PdSiGe (Pmn21)

This crystal was built from PtGe2 (Pnnm) by replacing 50% of the Ge by Si in an ordered pattern, then replacing Pt by Pd.

Method
Our DFT code relaxed the cell in r2SCAN, with our DFT code's soft PAW datasets, plane waves to 500 eV, Gaussian smearing of 0.1 eV. A copy was also relaxed with the hybrid HSE06 (our DFT code), PBEsol (our DFT code) and the machine-learned potential PET-OMat-S.

Computing times, on virtual CPUs of a shared AMD EPYC server
Method | k-points | One run
r2SCAN (our DFT code) | 7×6×13 | 1.8 min on 1 CPU
PBEsol (our DFT code) | 7×6×13 | 66 s on 1 CPU
OFR2 (VASP) | 7×6×13 | not given
HSE06 (our DFT code) | 6×5×11 | 84 s on 4 CPUs
PET-OMat-S | n/a | under 1 s on 1 CPU
One run is the wall time to compute the 6-atom cell from scratch, at fixed geometry with those k-points, plus any analysis of its bands, orbitals and charges, which differs between methods.

HSE06 tends to make a metal's bands too wide and its moments too large, so a GGA is often nearer to measurement. The density of states is a broadened average over interpolated bands, and can be 20% or more from the value at the Fermi level itself.

Structure
The crystal is orthorhombic, Pmn21 (No. 31), with a = 2.846 Å, b = 5.844 Å, c = 6.031 Å. Its sites are Si 2a (0, 0.926, 0.379); Ge 2a (0, 0.588, 0.615); Pd 2a (0, 0.762, 0.006).

Stability
At 0 K, r2SCAN finds no imaginary vibration at the zone centre.

Properties
Property | r2SCAN | HSE06 | PBEsol | PET-OMat-S
Formation energy (eV/atom) | −0.177 | −0.273 | −0.302 | −0.228
Volume per atom (Å³) | 16.72 | 16.51 | 16.40 | 17.09
Bulk modulus (GPa) | n/a | 130 | 129 | 112
Density of states at E_F (states/eV per atom) | 0.32 | 0.26 | 0.34 | n/a
Shear modulus (GPa) | n/a | n/a | 51 | 35
Debye temperature from elasticity (K) | n/a | n/a | 354 | 296
Highest phonon at Γ (cm⁻¹) | 374 | 379 | 380 | 348

It has no band gap in r2SCAN, and the states at the Fermi level are mainly Ge p and Si p. It has none in HSE06 either.